Relaxed structures: Hf3Zr3GaBi2

Biaxial strain was applied to Hf3Zr3GaBi2 in the (11-20) plane. Positive strain is tensile. Indices refer to the conventional cell of the ordered crystal (P-62m). The atoms and the rest of the lattice relaxed, so that the only stress is the imposed one.

Hf3Zr3GaBi2 (P-62m), +1.5% biaxial strain in the (11-20) plane, relaxed in r2SCAN (VASP):
{"group": "Amm2", "cell": {"a": 4.047, "b": 13.401, "c": 7.536}, "sites": [["Bi", "4d", 0, 0.1679, 0.5], ["Ga", "2b", 0.5, 0, 0.9996], ["Hf", "2a", 0, 0, 0.7631], ["Hf", "4d", 0, 0.1163, 0.116], ["Zr", "2b", 0.5, 0, 0.3966], ["Zr", "4e", 0.5, 0.1959, 0.8043]]}

Hf3Zr3GaBi2 (P-62m), +1.5% biaxial strain in the (11-20) plane, relaxed in PBEsol (VASP):
{"group": "Amm2", "cell": {"a": 3.974, "b": 13.343, "c": 7.5}, "sites": [["Bi", "4d", 0, 0.1679, 0.5001], ["Ga", "2b", 0.5, 0, 0.9997], ["Hf", "2a", 0, 0, 0.7609], ["Hf", "4d", 0, 0.1175, 0.117], ["Zr", "2b", 0.5, 0, 0.397], ["Zr", "4e", 0.5, 0.1963, 0.8041]]}

Hf3Zr3GaBi2 (P-62m), +3% biaxial strain in the (11-20) plane, relaxed in r2SCAN (VASP):
{"group": "Amm2", "cell": {"a": 4.107, "b": 13.599, "c": 7.456}, "sites": [["Bi", "4d", 0, 0.1694, 0.5002], ["Ga", "2b", 0.5, 0, 0.9988], ["Hf", "2a", 0, 0, 0.7615], ["Hf", "4d", 0, 0.1147, 0.1147], ["Zr", "2b", 0.5, 0, 0.3988], ["Zr", "4e", 0.5, 0.1945, 0.8055]]}

Hf3Zr3GaBi2 (P-62m), +3% biaxial strain in the (11-20) plane, relaxed in PBEsol (VASP):
{"group": "Amm2", "cell": {"a": 4.033, "b": 13.541, "c": 7.415}, "sites": [["Bi", "4d", 0, 0.1694, 0.5004], ["Ga", "2b", 0.5, 0, 0.9987], ["Hf", "2a", 0, 0, 0.7591], ["Hf", "4d", 0, 0.1158, 0.1156], ["Zr", "2b", 0.5, 0, 0.3992], ["Zr", "4e", 0.5, 0.195, 0.8055]]}

Hf3Zr3GaBi2 (P-62m), +4.5% biaxial strain in the (11-20) plane, relaxed in r2SCAN (VASP):
{"group": "Amm2", "cell": {"a": 4.167, "b": 13.797, "c": 7.381}, "sites": [["Bi", "4d", 0, 0.171, 0.5007], ["Ga", "2b", 0.5, 0, 0.9973], ["Hf", "2a", 0, 0, 0.7595], ["Hf", "4d", 0, 0.113, 0.114], ["Zr", "2b", 0.5, 0, 0.4006], ["Zr", "4e", 0.5, 0.193, 0.8066]]}

Hf3Zr3GaBi2 (P-62m), +4.5% biaxial strain in the (11-20) plane, relaxed in PBEsol (VASP):
{"group": "Amm2", "cell": {"a": 4.092, "b": 13.738, "c": 7.331}, "sites": [["Bi", "4d", 0, 0.1713, 0.5009], ["Ga", "2b", 0.5, 0, 0.997], ["Hf", "2a", 0, 0, 0.7569], ["Hf", "4d", 0, 0.1138, 0.1146], ["Zr", "2b", 0.5, 0, 0.4011], ["Zr", "4e", 0.5, 0.1934, 0.807]]}

Hf3Zr3GaBi2 (P-62m), +4.5% biaxial strain in the (11-20) plane, other dimensions held, relaxed in r2SCAN (VASP):
{"group": "Amm2", "cell": {"a": 4.167, "b": 13.797, "c": 7.623}, "sites": [["Bi", "4d", 0, 0.169, 0.5], ["Ga", "2b", 0.5, 0, 0.9992], ["Hf", "2a", 0, 0, 0.7646], ["Hf", "4d", 0, 0.1137, 0.1141], ["Zr", "2b", 0.5, 0, 0.3948], ["Zr", "4e", 0.5, 0.1926, 0.8066]]}

Hf3Zr3GaBi2 (P-62m), +4.5% biaxial strain in the (11-20) plane, other dimensions held, relaxed in PBEsol (VASP):
{"group": "Amm2", "cell": {"a": 4.092, "b": 13.738, "c": 7.59}, "sites": [["Bi", "4d", 0, 0.169, 0.5001], ["Ga", "2b", 0.5, 0, 0.9991], ["Hf", "2a", 0, 0, 0.7623], ["Hf", "4d", 0, 0.1148, 0.115], ["Zr", "2b", 0.5, 0, 0.3953], ["Zr", "4e", 0.5, 0.1933, 0.8065]]}
